Relaxed structures: TiO2

A uniaxial stress strained TiO2 along [100]. Positive strain is tensile. The atoms and the rest of the lattice relaxed, so that the only stress is the imposed one.

TiO2 (C2/m), relaxed in r2SCAN (VASP):
{"group": "C2/m", "cell": {"a": 12.213, "b": 3.744, "c": 6.56, "beta": 106.99}, "sites": [["O", "4i", 0.0585, 0, 0.8707], ["O", "4i", 0.1333, 0, 0.5037], ["O", "4i", 0.1384, 0.5, 0.2054], ["O", "4i", 0.2363, 0.5, 0.8478], ["Ti", "4i", 0.1007, 0, 0.2092], ["Ti", "4i", 0.1949, 0, 0.7837]]}

TiO2 (C2/m), -1% uniaxial strain along [100], relaxed in r2SCAN (VASP):
{"group": "C2/m", "cell": {"a": 12.091, "b": 3.757, "c": 6.571, "beta": 106.75}, "sites": [["O", "4i", 0.0591, 0, 0.872], ["O", "4i", 0.1333, 0, 0.5033], ["O", "4i", 0.1373, 0.5, 0.2055], ["O", "4i", 0.2357, 0.5, 0.8464], ["Ti", "4i", 0.1011, 0, 0.2098], ["Ti", "4i", 0.1952, 0, 0.7825]]}

TiO2 (C2/m), -1% uniaxial strain along [100], relaxed in PBEsol (VASP):
{"group": "C2/m", "cell": {"a": 12.054, "b": 3.747, "c": 6.547, "beta": 106.73}, "sites": [["O", "4i", 0.0589, 0, 0.8713], ["O", "4i", 0.1339, 0, 0.5032], ["O", "4i", 0.1371, 0.5, 0.2051], ["O", "4i", 0.2357, 0.5, 0.8475], ["Ti", "4i", 0.1013, 0, 0.2093], ["Ti", "4i", 0.1955, 0, 0.7831]]}

TiO2 (C2/m), -0.5% uniaxial strain along [100], relaxed in r2SCAN (VASP):
{"group": "C2/m", "cell": {"a": 12.152, "b": 3.75, "c": 6.565, "beta": 106.87}, "sites": [["O", "4i", 0.0588, 0, 0.8713], ["O", "4i", 0.1334, 0, 0.5035], ["O", "4i", 0.1378, 0.5, 0.2054], ["O", "4i", 0.236, 0.5, 0.8471], ["Ti", "4i", 0.1009, 0, 0.2095], ["Ti", "4i", 0.1951, 0, 0.7832]]}

TiO2 (C2/m), -0.5% uniaxial strain along [100], relaxed in PBEsol (VASP):
{"group": "C2/m", "cell": {"a": 12.115, "b": 3.74, "c": 6.543, "beta": 106.85}, "sites": [["O", "4i", 0.0586, 0, 0.8706], ["O", "4i", 0.1338, 0, 0.5033], ["O", "4i", 0.1377, 0.5, 0.2052], ["O", "4i", 0.236, 0.5, 0.848], ["Ti", "4i", 0.1012, 0, 0.2089], ["Ti", "4i", 0.1953, 0, 0.7836]]}

TiO2 (C2/m), +0.5% uniaxial strain along [100], relaxed in r2SCAN (VASP):
{"group": "C2/m", "cell": {"a": 12.274, "b": 3.737, "c": 6.555, "beta": 107.11}, "sites": [["O", "4i", 0.0582, 0, 0.8702], ["O", "4i", 0.1331, 0, 0.5038], ["O", "4i", 0.139, 0.5, 0.2056], ["O", "4i", 0.2365, 0.5, 0.8483], ["Ti", "4i", 0.1005, 0, 0.2089], ["Ti", "4i", 0.1947, 0, 0.7842]]}

TiO2 (C2/m), +0.5% uniaxial strain along [100], relaxed in PBEsol (VASP):
{"group": "C2/m", "cell": {"a": 12.237, "b": 3.727, "c": 6.532, "beta": 107.08}, "sites": [["O", "4i", 0.058, 0, 0.8694], ["O", "4i", 0.1337, 0, 0.5036], ["O", "4i", 0.1389, 0.5, 0.2051], ["O", "4i", 0.2366, 0.5, 0.8491], ["Ti", "4i", 0.1007, 0, 0.2082], ["Ti", "4i", 0.1949, 0, 0.7847]]}

TiO2 (C2/m), +1% uniaxial strain along [100], relaxed in r2SCAN (VASP):
{"group": "C2/m", "cell": {"a": 12.335, "b": 3.73, "c": 6.552, "beta": 107.24}, "sites": [["O", "4i", 0.0579, 0, 0.8698], ["O", "4i", 0.133, 0, 0.504], ["O", "4i", 0.1396, 0.5, 0.2057], ["O", "4i", 0.2367, 0.5, 0.8489], ["Ti", "4i", 0.1003, 0, 0.2086], ["Ti", "4i", 0.1944, 0, 0.7847]]}

TiO2 (C2/m), +1% uniaxial strain along [100], relaxed in PBEsol (VASP):
{"group": "C2/m", "cell": {"a": 12.297, "b": 3.72, "c": 6.529, "beta": 107.2}, "sites": [["O", "4i", 0.0578, 0, 0.8689], ["O", "4i", 0.1335, 0, 0.5037], ["O", "4i", 0.1395, 0.5, 0.2053], ["O", "4i", 0.2368, 0.5, 0.8496], ["Ti", "4i", 0.1005, 0, 0.2078], ["Ti", "4i", 0.1947, 0, 0.7851]]}

TiO2 (C2/m), +1% uniaxial strain along [100], other dimensions held, relaxed in r2SCAN (VASP):
{"group": "C2/m", "cell": {"a": 12.335, "b": 3.744, "c": 6.566, "beta": 107.15}, "sites": [["O", "4i", 0.058, 0, 0.8698], ["O", "4i", 0.1336, 0, 0.504], ["O", "4i", 0.1393, 0.5, 0.2055], ["O", "4i", 0.2368, 0.5, 0.8485], ["Ti", "4i", 0.1004, 0, 0.2086], ["Ti", "4i", 0.1947, 0, 0.7844]]}

TiO2 (C2/m), +1% uniaxial strain along [100], other dimensions held, relaxed in PBEsol (VASP):
{"group": "C2/m", "cell": {"a": 12.297, "b": 3.734, "c": 6.543, "beta": 107.12}, "sites": [["O", "4i", 0.0578, 0, 0.8689], ["O", "4i", 0.1342, 0, 0.5037], ["O", "4i", 0.1392, 0.5, 0.205], ["O", "4i", 0.2369, 0.5, 0.8493], ["Ti", "4i", 0.1006, 0, 0.208], ["Ti", "4i", 0.195, 0, 0.7848]]}
